Crystal record: ZrWNbC3 (P3m1)

This crystal was modelled from TiWTaC3 (P3m1; itself made from TaC by substitution) by replacing Ti by Zr, then replacing Ta by Nb.

How was it computed?
The geometry is from PBEsol (VASP, 520 eV cutoff) under symmetry constraints. Values from the machine-learned potential PET-OMAD-S follow a separate relaxation.

Computing times, on virtual CPUs of a shared server
Method | k-points | One run
PBEsol (VASP) | 15×15×5 | not given
r2SCAN (GPAW) | 15×15×5 | 2.9 min on 8 CPUs
PET-OMAD-S | n/a | under 1 s on 1 CPU
One run is the wall time to compute the 6-atom cell from scratch, at fixed geometry with those k-points, plus any analysis of its bands, orbitals and charges, which differs between methods.

The density of states is a broadened average over interpolated bands, and can be 20% or more from the value at the Fermi level itself. The formation energy's elemental references include diamond-cubic C.

Where are the atoms?
The crystal is trigonal (P3m1). Its primitive cell in POSCAR format:
ZrWNbC3
1.0
3.1666 0 0
-1.5833 2.7424 0
0 0 7.7507
C Zr Nb W
3 1 1 1
Direct
0.3333 0.6667 0.8165
0 0 0.507
0.6667 0.3333 0.1766
0 0 0.9972
0.3333 0.6667 0.3415
0.6667 0.3333 0.6612

What does the calculation predict?
Method | Formation energy (eV/atom) | Volume per atom (Å³) | Bulk modulus (GPa) | Density of states at E_F (states/eV per atom)
PBEsol | −0.509 | 11.22 | n/a | 0.36
PET-OMAD-S | −0.525 | 11.22 | 282 | n/a

It has no band gap in PBEsol, and the states at the Fermi level are mainly W d and Nb d.

What is known of its stability?
At 0 K, PET-OMAD-S finds it unstable, with imaginary vibration in a supercell of 24 atoms (down to 92i cm⁻¹).